Relaxed structures: CaSnO3

In CaSnO3, every Ca atom was replaced by Sr, Ba or Pb. Each began in the structure of CaSnO3, and the atoms and the lattice relaxed within its symmetry.

CaSnO3 (Pm-3m), unstable to distortion according to a learned potential, relaxed in r2SCAN (our DFT code):
{"group": "Pm-3m", "cell": {"a": 4.016}, "sites": [["Ca", "1b", 0.5, 0.5, 0.5], ["O", "3d", 0, 0, 0.5], ["Sn", "1a", 0, 0, 0]]}

CaSnO3 (Pm-3m), unstable to distortion according to a learned potential, relaxed in revTPSS (VASP):
{"group": "Pm-3m", "cell": {"a": 4.057}, "sites": [["Ca", "1b", 0.5, 0.5, 0.5], ["O", "3d", 0, 0, 0.5], ["Sn", "1a", 0, 0, 0]]}

CaSnO3 (Pm-3m), unstable to distortion according to a learned potential, relaxed in optB88-vdW (SIESTA):
{"group": "Pm-3m", "cell": {"a": 4.079}, "sites": [["Ca", "1b", 0.5, 0.5, 0.5], ["O", "3d", 0, 0, 0.5], ["Sn", "1a", 0, 0, 0]]}

SrSnO3 (Pm-3m), unstable to distortion according to a learned potential, relaxed in r2SCAN (our DFT code):
{"group": "Pm-3m", "cell": {"a": 4.06}, "sites": [["O", "3d", 0, 0, 0.5], ["Sn", "1a", 0, 0, 0], ["Sr", "1b", 0.5, 0.5, 0.5]]}

SrSnO3 (Pm-3m), unstable to distortion according to a learned potential, relaxed in revTPSS (VASP):
{"group": "Pm-3m", "cell": {"a": 4.096}, "sites": [["O", "3d", 0, 0, 0.5], ["Sn", "1a", 0, 0, 0], ["Sr", "1b", 0.5, 0.5, 0.5]]}

SrSnO3 (Pm-3m), unstable to distortion according to a learned potential, relaxed in optB88-vdW (SIESTA):
{"group": "Pm-3m", "cell": {"a": 4.123}, "sites": [["O", "3d", 0, 0, 0.5], ["Sn", "1a", 0, 0, 0], ["Sr", "1b", 0.5, 0.5, 0.5]]}

BaSnO3 (Pm-3m), relaxed in revTPSS (VASP):
{"group": "Pm-3m", "cell": {"a": 4.156}, "sites": [["Ba", "1b", 0.5, 0.5, 0.5], ["O", "3d", 0, 0, 0.5], ["Sn", "1a", 0, 0, 0]]}

PbSnO3 (Pm-3m), unstable to distortion according to a learned potential, relaxed in r2SCAN (our DFT code):
{"group": "Pm-3m", "cell": {"a": 4.076}, "sites": [["O", "3d", 0, 0, 0.5], ["Pb", "1b", 0.5, 0.5, 0.5], ["Sn", "1a", 0, 0, 0]]}

PbSnO3 (Pm-3m), unstable to distortion according to a learned potential, relaxed in revTPSS (VASP):
{"group": "Pm-3m", "cell": {"a": 4.103}, "sites": [["O", "3d", 0, 0, 0.5], ["Pb", "1b", 0.5, 0.5, 0.5], ["Sn", "1a", 0, 0, 0]]}

PbSnO3 (Pm-3m), unstable to distortion according to a learned potential, relaxed in optB88-vdW (SIESTA):
{"group": "Pm-3m", "cell": {"a": 4.146}, "sites": [["O", "3d", 0, 0, 0.5], ["Pb", "1b", 0.5, 0.5, 0.5], ["Sn", "1a", 0, 0, 0]]}

SrSnO3 (Pm-3m), held on the lattice of CaSnO3, relaxed in r2SCAN (our DFT code):
{"group": "Pm-3m", "cell": {"a": 4.016}, "sites": [["O", "3d", 0, 0, 0.5], ["Sn", "1a", 0, 0, 0], ["Sr", "1b", 0.5, 0.5, 0.5]]}

SrSnO3 (Pm-3m), held on the lattice of CaSnO3, relaxed in PBE (our DFT code):
{"group": "Pm-3m", "cell": {"a": 4.062}, "sites": [["O", "3d", 0, 0, 0.5], ["Sn", "1a", 0, 0, 0], ["Sr", "1b", 0.5, 0.5, 0.5]]}

SrSnO3 (Pm-3m), held on the lattice of CaSnO3, relaxed in PBEsol (Quantum ESPRESSO):
{"group": "Pm-3m", "cell": {"a": 4.02}, "sites": [["O", "3d", 0, 0, 0.5], ["Sn", "1a", 0, 0, 0], ["Sr", "1b", 0.5, 0.5, 0.5]]}

SrSnO3 (Pm-3m), held on the lattice of CaSnO3, relaxed in revTPSS (VASP):
{"group": "Pm-3m", "cell": {"a": 4.056}, "sites": [["O", "3d", 0, 0, 0.5], ["Sn", "1a", 0, 0, 0], ["Sr", "1b", 0.5, 0.5, 0.5]]}

SrSnO3 (Pm-3m), held on the lattice of CaSnO3, relaxed in optB88-vdW (SIESTA):
{"group": "Pm-3m", "cell": {"a": 4.079}, "sites": [["O", "3d", 0, 0, 0.5], ["Sn", "1a", 0, 0, 0], ["Sr", "1b", 0.5, 0.5, 0.5]]}
